GeSeTe (I212121)

The starting structure is that of GeSe2 (I-42d), with half of the Se replaced by Te in one ordered arrangement.

GPAW relaxed the cell in PBEsol, with GPAW's PBE PAW data sets, plane waves to 550 eV, Gaussian smearing of 0.02 eV. That geometry also served for G0W0@r2SCAN (VASP). A copy was also relaxed with the machine-learned potential PET-MAD-S 1.6.

Computing times, on virtual CPUs of a shared AMD EPYC server
Method | k-points | One run
PBEsol (GPAW) | 5×5×5 | 90 s on 2 CPUs
revTPSS (VASP) | 5×5×5 | not given
HSEsol (VASP) | 3×3×3 | not given
HSE06 (VASP) | 3×3×3 | not given
G0W0@r2SCAN (VASP) | 4×4×4 | not given
evGW0@PBEsol (VASP) | 2×2×2 | not given
PET-MAD-S 1.6 | n/a | under 1 s on 1 CPU
One run is the wall time to compute the 6-atom cell from scratch, at fixed geometry with those k-points, plus any analysis of its bands, orbitals and charges, which differs between methods.

The G0W0@r2SCAN gap is rough, as its basis and k-mesh aren't fully converged. Spin-orbit coupling is left out of the properties listed below, though the crystal holds Te. Optical values are for the mean permittivity over polarisations, from direct transitions, broadened by 0.1 eV or more, and lack excitons, local fields and phonons. They have a k-mesh of their own (8×8×8), which can leave them a few per cent off. For G0W0@r2SCAN they come from the transitions of PBEsol, all moved by the difference between the direct gaps, which can jump by a few tenths of an eV where that gap changes its k-point or its bands. The onset of absorption is not the band gap. In tests on known crystals, it was typically 23% too low in PBEsol and 8% too low in r2SCAN. In tests on transparent crystals, the index at 589 nm was typically 11% too high in PBEsol and 6% too high in r2SCAN.

{"space_group": "I212121 (No. 24)", "abc_angstrom": [5.805, 6.078, 10.157], "angles": [90, 90, 90], "sites": [["Ge", "4c", 0, 0.25, 0.6214], ["Se", "4b", 0.25, 0.511, 0], ["Te", "4a", 0.218, 0, 0.25]]}

Ge has 2 Se at 2.39 and 2 Te at 2.59 Å.

At 0 K, PET-MAD-S 1.6 finds no imaginary vibration in a supercell of 48 atoms.

Property | Method and value
Band gap (eV) | PBEsol gives 0.28, G0W0@r2SCAN gives 1.13
Formation energy (eV/atom) | PBEsol gives −0.090, PET-MAD-S 1.6 gives −0.172
Volume per atom (Å³) | PBEsol gives 29.86, PET-MAD-S 1.6 gives 31.62
Onset of strong absorption (10 per μm), in eV | PBEsol gives 1.41, G0W0@r2SCAN gives 2.29
Reflectance at 589 nm (%) | PBEsol gives 37.3, G0W0@r2SCAN gives 36.4
Refractive index at 589 nm | PBEsol gives 3.12, G0W0@r2SCAN gives 4.03

The self-consistent evGW0@PBEsol in the program VASP gives a band gap of 0.93 eV.